AuZnBi (Cmcm)

This crystal was built from CuZnBi (Cmcm) by replacing Cu by Au.

The geometry is from r2SCAN+rVV10 (VASP, 520 eV cutoff) under symmetry constraints. Values from rev-vdW-DF2 (VASP) follow a separate relaxation.

Computing times, on virtual CPUs of a shared AMD EPYC server
Method | k-points | One run
r2SCAN+rVV10 (VASP) | 11×9×11 | 5.2 min on 16 CPUs
rev-vdW-DF2 (VASP) | 11×9×11 | 2.5 min on 8 CPUs
OFR2 (VASP) | 11×9×11 | 6 min on 12 CPUs
One run is the wall time to compute the 6-atom cell from scratch, at fixed geometry with those k-points, plus any analysis of its bands, orbitals and charges, which differs between methods.

The density of states is a broadened average over interpolated bands, and can be 20% or more from the value at the Fermi level itself.

Orthorhombic, Cmcm (No. 63), with a = 3.350 Å, b = 19.212 Å, c = 4.137 Å
Au 4c (0, 0.0503, 3/4)
Zn 4c (0, 0.5683, 1/4)
Bi 4c (0, 0.3206, 1/4)

Property | r2SCAN+rVV10 | rev-vdW-DF2
Formation energy (eV/atom) | −0.044 | −0.058
Volume per atom (Å³) | 22.19 | 22.31
Density of states at E_F (states/eV per atom) | 0.29 | 0.36

It has no band gap in r2SCAN+rVV10.